Relaxed structures: CdHgTe2

A uniaxial stress strained CdHgTe2 along [100]. Positive strain is tensile. Indices refer to the conventional cell of the ordered crystal (P-4m2). On the cubic axes of the simpler crystal in which Cd and Hg aren't told apart, [100] is of the type <110>. The atoms and the rest of the lattice relaxed, so that the only stress is the imposed one.

CdHgTe2 (P-4m2), -2% uniaxial strain along [100], relaxed in PBEsol (VASP):
{"group": "Pmm2", "cell": {"a": 4.515, "b": 4.608, "c": 6.577}, "sites": [["Cd", "1a", 0, 0, 0.9979], ["Hg", "1d", 0.5, 0.5, 0.4977], ["Te", "1b", 0, 0.5, 0.7533], ["Te", "1c", 0.5, 0, 0.2511]]}

CdHgTe2 (P-4m2), -1% uniaxial strain along [100], relaxed in PBEsol (VASP):
{"group": "Pmm2", "cell": {"a": 4.561, "b": 4.608, "c": 6.533}, "sites": [["Cd", "1a", 0, 0, 0.9989], ["Hg", "1d", 0.5, 0.5, 0.4988], ["Te", "1b", 0, 0.5, 0.7522], ["Te", "1c", 0.5, 0, 0.25]]}

CdHgTe2 (P-4m2), +1% uniaxial strain along [100], relaxed in PBEsol (VASP):
{"group": "Pmm2", "cell": {"a": 4.609, "b": 4.653, "c": 6.439}, "sites": [["Cd", "1a", 0, 0, 0.999], ["Hg", "1d", 0.5, 0.5, 0.499], ["Te", "1b", 0, 0.5, 0.7522], ["Te", "1c", 0.5, 0, 0.2499]]}

CdHgTe2 (P-4m2), +2% uniaxial strain along [100], relaxed in PBEsol (VASP):
{"group": "Pmm2", "cell": {"a": 4.612, "b": 4.7, "c": 6.39}, "sites": [["Cd", "1a", 0, 0, 0.9981], ["Hg", "1d", 0.5, 0.5, 0.498], ["Te", "1b", 0, 0.5, 0.7531], ["Te", "1c", 0.5, 0, 0.2508]]}

CdHgTe2 (P-4m2), +2% uniaxial strain along [100], other dimensions held, relaxed in PBEsol (VASP):
{"group": "Pmm2", "cell": {"a": 4.607, "b": 4.7, "c": 6.488}, "sites": [["Cd", "1a", 0, 0, 0.9981], ["Hg", "1d", 0.5, 0.5, 0.4979], ["Te", "1b", 0, 0.5, 0.7531], ["Te", "1c", 0.5, 0, 0.2509]]}
